RuCo4Ag3 (Pmmm)

RuCo4Ag3 was built from RuCo4Ni3 (Pmmm; itself made from Ni by substitution) by replacing Ni by Ag.

VASP relaxed the cell in PBEsol, with PBE PAW potentials (Co, Ru_pv, Ag), a 500 eV cutoff, Gaussian smearing of 0.1 eV. That geometry also served for r2SCAN (VASP). A copy was also relaxed with the machine-learned potential MACE-MPA-0.

Computing times, on virtual CPUs of a shared Intel Xeon server
Method | k-points | One run
PBEsol (VASP) | 11×11×6 | not given
r2SCAN (VASP) | 11×11×6 | not given
MACE-MPA-0 | n/a | under 1 s on 1 CPU
PBEsol+DMFT (w2dynamics) | 10×10×4 | 18 min on 16 CPUs
One run is the wall time to compute the 8-atom cell from scratch, at fixed geometry with those k-points, plus any analysis of its bands, orbitals and charges, which differs between methods. DMFT's k-points and times are for primitive cells, which can have fewer atoms, and one run covers its bands and all the iterations of its loop.

A machine-learned potential finds that this structure, once disturbed, distorts and gains at least 45 meV per atom. The density of states is a broadened average over interpolated bands, and can be 20% or more from the value at the Fermi level itself. Bulk RuCo4Ag3 was computed with parallel spins. At its relaxed geometry under PBEsol, one antiparallel start ends about 130 meV per magnetic atom higher, and no other order was tried.

Orthorhombic, Pmmm (No. 47), with a = 3.679 Å, b = 3.804 Å, c = 7.568 Å
Co 1f (1/2, 1/2, 0), 2s (1/2, 0, 0.267), 1h (1/2, 1/2, 1/2)
Ag 1a (0, 0, 0), 2r (0, 1/2, 0.251)
Ru 1c (0, 0, 1/2)

At 0 K, MACE-MPA-0 finds it unstable, with imaginary vibration in a supercell of 32 atoms (down to 86i cm⁻¹). In PBEsol it is unstable against its elements.

Formation energy (eV/atom): PBEsol gives 0.477, MACE-MPA-0 gives 0.475
Spin moment per atom (μB): PBEsol gives 1.01, r2SCAN gives 1.19
Volume per atom (Å³): PBEsol gives 13.24, MACE-MPA-0 gives 13.98
Bulk modulus (GPa): MACE-MPA-0 gives 136
Density of states at E_F (states/eV per atom): PBEsol gives 1.27, r2SCAN gives 0.59

It has no band gap in PBEsol, and the states at the Fermi level are mainly Co d. Dynamical mean-field theory (PBEsol+DMFT in w2dynamics; U = 7.3 eV and J = 0.88 eV on Co d; U = 4.7 eV and J = 0.62 eV on Ru d) describes the paramagnet at 600 K. Such results depend on U and J. The paramagnet is a metal whose quasiparticles are damped, so its mass enhancement is rough. It has a mass enhancement of 5.0 and unscreened d moments of up to 1.7 μB.